Hexagonal InBeAs from first principles

InBeAs was modelled from LiBeSb (P63/mmc; itself made from NaBeSb by substitution) by replacing Sb by As, then replacing Li by In.

Method
Structure relaxed by PBE in the program VASP. Relaxed separately: the machine-learned potential PET-MAD-S 1.6 and revPBE (GPAW).

Computing times, on virtual CPUs of a shared server
Method | k-points | One run
PBE (VASP) | 12×12×5 | not given
revPBE (GPAW) | 12×12×5 | 83 s on 2 CPUs
r2SCAN (VASP) | 12×12×5 | not given
PET-MAD-S 1.6 | n/a | under 1 s on 1 CPU
One run is the wall time to compute the 6-atom cell from scratch, at fixed geometry with those k-points, plus any analysis of its bands, orbitals and charges, which differs between methods.

The cell's proportions changed by 30% as it relaxed. The density of states is a broadened average over interpolated bands, and can be 20% or more from the value at the Fermi level itself.

Structure
{"space_group": "P63/mmc (No. 194)", "abc_angstrom": [3.82, 3.82, 9.984], "angles": [90, 90, 120], "sites": [["In", "2a", 0, 0, 0], ["Be", "2d", 0.6667, 0.3333, 0.25], ["As", "2c", 0.3333, 0.6667, 0.25]]}

Properties
Property | Method and value
Formation energy (eV/atom) | PBE gives 0.006, PET-MAD-S 1.6 gives −0.012, revPBE gives −0.003
Volume per atom (Å³) | PBE gives 21.03, PET-MAD-S 1.6 gives 21.21, revPBE gives 21.55
Bulk modulus (GPa) | PET-MAD-S 1.6 gives 38
Density of states at E_F (states/eV per atom) | PBE gives 0.23, revPBE gives 0.23

It has no band gap in PBE.

Stability
At 0 K, PET-MAD-S 1.6 finds it unstable, with imaginary vibration at the zone centre (down to 29i cm⁻¹).